Relaxed structures: Sr2Mg2SiGe

In Sr2Mg2SiGe, every Sr atom was replaced by Ca, Ba or Eu. Each began in the structure of Sr2Mg2SiGe, and the atoms and the lattice relaxed within its symmetry.

Sr2Mg2SiGe (Pmc21), relaxed in PBEsol (our DFT code):
{"group": "Pmc2_1", "cell": {"a": 4.577, "b": 8.426, "c": 7.75}, "sites": [["Ge", "2b", 0.5, 0.1403, 0.2202], ["Mg", "2a", 0, 0.3169, 0.1441], ["Mg", "2b", 0.5, 0.1868, 0.8548], ["Si", "2a", 0, 0.3602, 0.7808], ["Sr", "2a", 0, 0.0656, 0.5148], ["Sr", "2b", 0.5, 0.4338, 0.4852]]}

Sr2Mg2SiGe (Pmc21), relaxed in PBE0 (our DFT code):
{"group": "Pmc2_1", "cell": {"a": 4.585, "b": 8.545, "c": 7.829}, "sites": [["Ge", "2b", 0.5, 0.1409, 0.2201], ["Mg", "2a", 0, 0.3151, 0.1412], ["Mg", "2b", 0.5, 0.1885, 0.8576], ["Si", "2a", 0, 0.3597, 0.7808], ["Sr", "2a", 0, 0.0667, 0.5154], ["Sr", "2b", 0.5, 0.4331, 0.4847]]}

Sr2Mg2SiGe (Pmc21), relaxed in WC (SIESTA):
{"group": "Pmc2_1", "cell": {"a": 4.587, "b": 8.489, "c": 7.761}, "sites": [["Ge", "2b", 0.5, 0.1391, 0.2222], ["Mg", "2a", 0, 0.3159, 0.1423], ["Mg", "2b", 0.5, 0.188, 0.8565], ["Si", "2a", 0, 0.3614, 0.779], ["Sr", "2a", 0, 0.0661, 0.5156], ["Sr", "2b", 0.5, 0.4333, 0.4844]]}

Ca2Mg2SiGe (Pmc21), relaxed in PBEsol (our DFT code):
{"group": "Pmc2_1", "cell": {"a": 4.406, "b": 8.274, "c": 7.407}, "sites": [["Ca", "2a", 0, 0.0693, 0.5197], ["Ca", "2b", 0.5, 0.431, 0.4806], ["Ge", "2b", 0.5, 0.1343, 0.2324], ["Mg", "2a", 0, 0.3147, 0.1437], ["Mg", "2b", 0.5, 0.1884, 0.8547], ["Si", "2a", 0, 0.3662, 0.7689]]}

Ba2Mg2SiGe (Pmc21), relaxed in PBEsol (our DFT code):
{"group": "Pmc2_1", "cell": {"a": 4.773, "b": 8.307, "c": 8.159}, "sites": [["Ba", "2a", 0, 0.0701, 0.5127], ["Ba", "2b", 0.5, 0.4286, 0.4874], ["Ge", "2b", 0.5, 0.1409, 0.2013], ["Mg", "2a", 0, 0.3227, 0.1453], ["Mg", "2b", 0.5, 0.1817, 0.8539], ["Si", "2a", 0, 0.3594, 0.7994]]}

Ba2Mg2SiGe (Pmc21), relaxed in r2SCAN (our DFT code):
{"group": "Pmc2_1", "cell": {"a": 4.779, "b": 8.608, "c": 8.229}, "sites": [["Ba", "2a", 0, 0.0691, 0.5126], ["Ba", "2b", 0.5, 0.4293, 0.4872], ["Ge", "2b", 0.5, 0.1433, 0.2033], ["Mg", "2a", 0, 0.3172, 0.1393], ["Mg", "2b", 0.5, 0.1872, 0.8603], ["Si", "2a", 0, 0.3573, 0.7972]]}

Ba2Mg2SiGe (Pmc21), relaxed in PBE0 (our DFT code):
{"group": "Pmc2_1", "cell": {"a": 4.779, "b": 8.565, "c": 8.213}, "sites": [["Ba", "2a", 0, 0.0677, 0.5134], ["Ba", "2b", 0.5, 0.4314, 0.4865], ["Ge", "2b", 0.5, 0.1433, 0.2036], ["Mg", "2a", 0, 0.3194, 0.1416], ["Mg", "2b", 0.5, 0.1849, 0.8577], ["Si", "2a", 0, 0.3573, 0.7972]]}

Ba2Mg2SiGe (Pmc21), relaxed in HSE06 (our DFT code):
{"group": "Pmc2_1", "cell": {"a": 4.792, "b": 8.556, "c": 8.211}, "sites": [["Ba", "2a", 0, 0.0672, 0.5127], ["Ba", "2b", 0.5, 0.4318, 0.4873], ["Ge", "2b", 0.5, 0.1433, 0.2037], ["Mg", "2a", 0, 0.3197, 0.1422], ["Mg", "2b", 0.5, 0.1849, 0.857], ["Si", "2a", 0, 0.3573, 0.797]]}

Ba2Mg2SiGe (Pmc21), relaxed in WC (SIESTA):
{"group": "Pmc2_1", "cell": {"a": 4.773, "b": 8.467, "c": 8.151}, "sites": [["Ba", "2a", 0, 0.0685, 0.513], ["Ba", "2b", 0.5, 0.4303, 0.487], ["Ge", "2b", 0.5, 0.1407, 0.2053], ["Mg", "2a", 0, 0.3204, 0.1438], ["Mg", "2b", 0.5, 0.1841, 0.8554], ["Si", "2a", 0, 0.3597, 0.7955]]}

Eu2Mg2SiGe (Pmc21), spin-polarized, relaxed in r2SCAN (our DFT code):
{"group": "Pmc2_1", "cell": {"a": 4.499, "b": 8.438, "c": 7.593}, "sites": [["Eu", "2a", 0, 0.0675, 0.5178], ["Eu", "2b", 0.5, 0.4328, 0.4829], ["Ge", "2b", 0.5, 0.1386, 0.2248], ["Mg", "2a", 0, 0.3157, 0.1443], ["Mg", "2b", 0.5, 0.1879, 0.8542], ["Si", "2a", 0, 0.362, 0.776]]}

Eu2Mg2SiGe (Pmc21), spin-polarized, relaxed in HSE06 (our DFT code):
{"group": "Pmc2_1", "cell": {"a": 4.569, "b": 8.407, "c": 7.733}, "sites": [["Eu", "2a", 0, 0.0661, 0.5163], ["Eu", "2b", 0.5, 0.4342, 0.4842], ["Ge", "2b", 0.5, 0.1401, 0.2213], ["Mg", "2a", 0, 0.3174, 0.1443], ["Mg", "2b", 0.5, 0.1864, 0.8543], ["Si", "2a", 0, 0.3606, 0.7796]]}

Ca2Mg2SiGe (Pmc21), held on the lattice of Sr2Mg2SiGe, relaxed in PBEsol (our DFT code):
{"group": "Pmc2_1", "cell": {"a": 4.59, "b": 8.399, "c": 7.745}, "sites": [["Ca", "2a", 0, 0.0701, 0.5211], ["Ca", "2b", 0.5, 0.4302, 0.4793], ["Ge", "2b", 0.5, 0.1363, 0.2295], ["Mg", "2a", 0, 0.3162, 0.143], ["Mg", "2b", 0.5, 0.1875, 0.8552], ["Si", "2a", 0, 0.3642, 0.7718]]}

Ca2Mg2SiGe (Pmc21), held on the lattice of Sr2Mg2SiGe, relaxed in r2SCAN (our DFT code):
{"group": "Pmc2_1", "cell": {"a": 4.609, "b": 8.498, "c": 7.828}, "sites": [["Ca", "2a", 0, 0.07, 0.5218], ["Ca", "2b", 0.5, 0.4299, 0.4783], ["Ge", "2b", 0.5, 0.1373, 0.2285], ["Mg", "2a", 0, 0.3153, 0.1413], ["Mg", "2b", 0.5, 0.1879, 0.8574], ["Si", "2a", 0, 0.3631, 0.7727]]}

Ca2Mg2SiGe (Pmc21), held on the lattice of Sr2Mg2SiGe, relaxed in HSE06 (our DFT code):
{"group": "Pmc2_1", "cell": {"a": 4.611, "b": 8.497, "c": 7.825}, "sites": [["Ca", "2a", 0, 0.0704, 0.5221], ["Ca", "2b", 0.5, 0.43, 0.4786], ["Ge", "2b", 0.5, 0.1366, 0.2282], ["Mg", "2a", 0, 0.3158, 0.1417], ["Mg", "2b", 0.5, 0.1882, 0.8564], ["Si", "2a", 0, 0.364, 0.7729]]}
